Crystal record: Rb2NaLiSe2 (P-4m2)

This crystal was modelled from Rb2NaLiS2 (P-4m2) by replacing S by Se.

Quantum ESPRESSO relaxed the cell in PBEsol, with PseudoDojo 0.4.1 norm-conserving PBEsol pseudopotentials, cutoffs of 80 Ry for the orbitals and 320 Ry for the density, and Gaussian smearing of 0.02 eV. That geometry also served for G0W0@HSE06 (VASP). A copy was also relaxed with the machine-learned potential SevenNet-l3i5 and r2SCAN (VASP).

Computing times, on virtual CPUs of a shared Intel Xeon server
Method | k-points | One run
PBEsol (Quantum ESPRESSO) | 5×5×3 | 2.8 min on 1 CPU
r2SCAN (VASP) | 5×5×3 | not given
r2SCAN-L (VASP) | 5×5×3 | not given
HSE06 (VASP) | 3×3×2 | not given
DD-r2SCANH (VASP) | 3×3×2 | not given
G0W0@HSE06 (VASP) | 3×3×2 | not given
evGW@r2SCAN (VASP) | 3×3×2 | not given
G0W0+BSE (VASP) | 5×5×3 | not given
SevenNet-l3i5 | n/a | under 1 s on 1 CPU
One run is the wall time to compute the 6-atom cell from scratch, at fixed geometry with those k-points, plus any analysis of its bands, orbitals and charges, which differs between methods. One run of DD-r2SCANH (VASP) leaves out the run for its permittivity. The time of a method with +BSE in its name includes its semilocal bands and screening, but not the run whose gap it borrows.

The G0W0@HSE06 gap is rough, as its basis and k-mesh aren't fully converged.

The crystal is tetragonal, P-4m2 (No. 115), with a = 4.710 Å, c = 7.612 Å. Its sites are Li 1b (1/2, 1/2, 0); Na 1a (0, 0, 0); Se 2g (1/2, 0, 0.199); Rb 2g (0, 1/2, 0.344).

At 0 K, PBEsol finds no imaginary vibration at the zone centre.

Property | Method and value
Band gap (eV) | PBEsol gives 2.17, G0W0@HSE06 gives 4.21, r2SCAN gives 2.79
Formation energy (eV/atom) | PBEsol gives −1.121, SevenNet-l3i5 gives −1.132, r2SCAN gives −1.333
Volume per atom (Å³) | PBEsol gives 28.15, SevenNet-l3i5 gives 29.74, r2SCAN gives 28.99
Mean static permittivity | PBEsol gives 9.8
Bulk modulus (GPa) | PBEsol gives 23, SevenNet-l3i5 gives 20
Harmonic-mean electron mass (m_e) | PBEsol gives 0.240, r2SCAN gives 0.274
Harmonic-mean hole mass (m_e) | PBEsol gives 1.01, r2SCAN gives 1.14

In PBEsol the gap is indirect; the valence edge is mainly Se p; the conduction edge is mainly Rb s and Se s. evGW@r2SCAN tends to overestimate gaps. The self-consistent evGW@r2SCAN in the program VASP gives a band gap of 4.61 eV. Excitons were added by the Bethe-Salpeter equation (G0W0+BSE, in VASP), on r2SCAN bands moved rigidly to the gap of G0W0@HSE06. The equation's k-mesh and limited bands can put its refractive index 5% off, or 10% near the absorption edge. Too narrow a borrowed gap puts the excitons too low by as much, and an index too high. In G0W0+BSE, the mean refractive index at 589 nm is 2.08.